Relaxed structures: SrScPt2Zn

In SrScPt2Zn, a fraction x of the Sc atoms was replaced by Y. Every composition used one cell of 10 atoms with 2 of these sites, and the atoms and the lattice relaxed.

SrScPt2Zn (F222), relaxed in r2SCAN (our DFT code):
{"group": "F222", "cell": {"a": 5.959, "b": 5.967, "c": 11.926}, "sites": [["Pt", "8g", 0, 0, 0.3869], ["Sc", "4d", 0.25, 0.25, 0.75], ["Sr", "4a", 0, 0, 0], ["Zn", "4c", 0.25, 0.25, 0.25]]}

SrScPt2Zn (F222), relaxed in PBEsol (our DFT code):
{"group": "F222", "cell": {"a": 5.905, "b": 5.913, "c": 11.841}, "sites": [["Pt", "8g", 0, 0, 0.3874], ["Sc", "4d", 0.25, 0.25, 0.75], ["Sr", "4a", 0, 0, 0], ["Zn", "4c", 0.25, 0.25, 0.25]]}

SrScPt2Zn (F222), relaxed in LDA (VASP):
{"group": "F222", "cell": {"a": 5.847, "b": 5.853, "c": 11.761}, "sites": [["Pt", "8g", 0, 0, 0.3874], ["Sc", "4d", 0.25, 0.25, 0.75], ["Sr", "4a", 0, 0, 0], ["Zn", "4c", 0.25, 0.25, 0.25]]}

SrScPt2Zn (F222), relaxed in MS0 (VASP):
{"group": "F222", "cell": {"a": 5.977, "b": 5.982, "c": 11.809}, "sites": [["Pt", "8g", 0, 0, 0.3883], ["Sc", "4d", 0.25, 0.25, 0.75], ["Sr", "4a", 0, 0, 0], ["Zn", "4c", 0.25, 0.25, 0.25]]}

SrScPt2Zn (F222), relaxed in r2SCAN+SOC (our DFT code):
{"group": "F222", "cell": {"a": 5.953, "b": 5.959, "c": 11.902}, "sites": [["Pt", "8g", 0, 0, 0.3872], ["Sc", "4d", 0.25, 0.25, 0.75], ["Sr", "4a", 0, 0, 0], ["Zn", "4c", 0.25, 0.25, 0.25]]}

SrScPt2Zn (F222), relaxed in HSE06 (our DFT code):
{"group": "F222", "cell": {"a": 5.979, "b": 5.991, "c": 11.98}, "sites": [["Pt", "8g", 0, 0, 0.3867], ["Sc", "4d", 0.25, 0.25, 0.75], ["Sr", "4a", 0, 0, 0], ["Zn", "4c", 0.25, 0.25, 0.25]]}

SrScPt2Zn (F222), relaxed in AM05 (SIESTA):
{"group": "F222", "cell": {"a": 5.916, "b": 5.92, "c": 11.804}, "sites": [["Pt", "8g", 0, 0, 0.3874], ["Sc", "4d", 0.25, 0.25, 0.75], ["Sr", "4a", 0, 0, 0], ["Zn", "4c", 0.25, 0.25, 0.25]]}

Sr2YScPt4Zn2 (C222), relaxed in PBEsol (our DFT code):
{"group": "C222", "cell": {"a": 5.974, "b": 12.023, "c": 5.978}, "sites": [["Pt", "8l", 0.2425, 0.3604, 0.2592], ["Sc", "2c", 0, 0.5, 0.5], ["Sr", "4k", 0.25, 0.25, 0.7509], ["Y", "2a", 0, 0, 0], ["Zn", "2b", 0, 0.5, 0], ["Zn", "2d", 0, 0, 0.5]]}

Sr2YScPt4Zn2 (C222), relaxed in LDA (VASP):
{"group": "C222", "cell": {"a": 5.911, "b": 11.942, "c": 5.916}, "sites": [["Pt", "8l", 0.2424, 0.3603, 0.2593], ["Sc", "2c", 0, 0.5, 0.5], ["Sr", "4k", 0.25, 0.25, 0.7513], ["Y", "2a", 0, 0, 0], ["Zn", "2b", 0, 0.5, 0], ["Zn", "2d", 0, 0, 0.5]]}

Sr2YScPt4Zn2 (C222), relaxed in MS0 (VASP):
{"group": "C222", "cell": {"a": 6.038, "b": 11.983, "c": 6.055}, "sites": [["Pt", "8l", 0.2435, 0.3595, 0.2581], ["Sc", "2c", 0, 0.5, 0.5], ["Sr", "4k", 0.25, 0.25, 0.7503], ["Y", "2a", 0, 0, 0], ["Zn", "2b", 0, 0.5, 0], ["Zn", "2d", 0, 0, 0.5]]}

Sr2YScPt4Zn2 (C222), relaxed in r2SCAN+SOC (our DFT code):
{"group": "C222", "cell": {"a": 6.026, "b": 12.083, "c": 6.031}, "sites": [["Pt", "8l", 0.2425, 0.3604, 0.2591], ["Sc", "2c", 0, 0.5, 0.5], ["Sr", "4k", 0.25, 0.25, 0.7506], ["Y", "2a", 0, 0, 0], ["Zn", "2b", 0, 0.5, 0], ["Zn", "2d", 0, 0, 0.5]]}

Sr2YScPt4Zn2 (C222), relaxed in HSE06 (our DFT code):
{"group": "C222", "cell": {"a": 6.059, "b": 12.141, "c": 6.063}, "sites": [["Pt", "8l", 0.2426, 0.361, 0.259], ["Sc", "2c", 0, 0.5, 0.5], ["Sr", "4k", 0.25, 0.25, 0.7501], ["Y", "2a", 0, 0, 0], ["Zn", "2b", 0, 0.5, 0], ["Zn", "2d", 0, 0, 0.5]]}

Sr2YScPt4Zn2 (C222), relaxed in AM05 (SIESTA):
{"group": "C222", "cell": {"a": 5.973, "b": 11.995, "c": 5.976}, "sites": [["Pt", "8l", 0.2427, 0.3602, 0.2591], ["Sc", "2c", 0, 0.5, 0.5], ["Sr", "4k", 0.25, 0.25, 0.7514], ["Y", "2a", 0, 0, 0], ["Zn", "2b", 0, 0.5, 0], ["Zn", "2d", 0, 0, 0.5]]}

SrYPt2Zn (F222), relaxed in r2SCAN (our DFT code):
{"group": "F222", "cell": {"a": 6.1, "b": 6.104, "c": 12.316}, "sites": [["Pt", "8g", 0, 0, 0.3919], ["Sr", "4a", 0, 0, 0], ["Y", "4d", 0.25, 0.25, 0.75], ["Zn", "4c", 0.25, 0.25, 0.25]]}

SrYPt2Zn (F222), relaxed in PBEsol (our DFT code):
{"group": "F222", "cell": {"a": 6.041, "b": 6.044, "c": 12.219}, "sites": [["Pt", "8g", 0, 0, 0.3921], ["Sr", "4a", 0, 0, 0], ["Y", "4d", 0.25, 0.25, 0.75], ["Zn", "4c", 0.25, 0.25, 0.25]]}

SrYPt2Zn (F222), relaxed in r2SCAN+SOC (our DFT code):
{"group": "F222", "cell": {"a": 6.096, "b": 6.101, "c": 12.29}, "sites": [["Pt", "8g", 0, 0, 0.3922], ["Sr", "4a", 0, 0, 0], ["Y", "4d", 0.25, 0.25, 0.75], ["Zn", "4c", 0.25, 0.25, 0.25]]}

SrYPt2Zn (F222), relaxed in HSE06 (our DFT code):
{"group": "F222", "cell": {"a": 6.132, "b": 6.136, "c": 12.327}, "sites": [["Pt", "8g", 0, 0, 0.3914], ["Sr", "4a", 0, 0, 0], ["Y", "4d", 0.25, 0.25, 0.75], ["Zn", "4c", 0.25, 0.25, 0.25]]}

SrYPt2Zn (F222), relaxed in AM05 (SIESTA):
{"group": "F222", "cell": {"a": 6.038, "b": 6.042, "c": 12.2}, "sites": [["Pt", "8g", 0, 0, 0.3922], ["Sr", "4a", 0, 0, 0], ["Y", "4d", 0.25, 0.25, 0.75], ["Zn", "4c", 0.25, 0.25, 0.25]]}
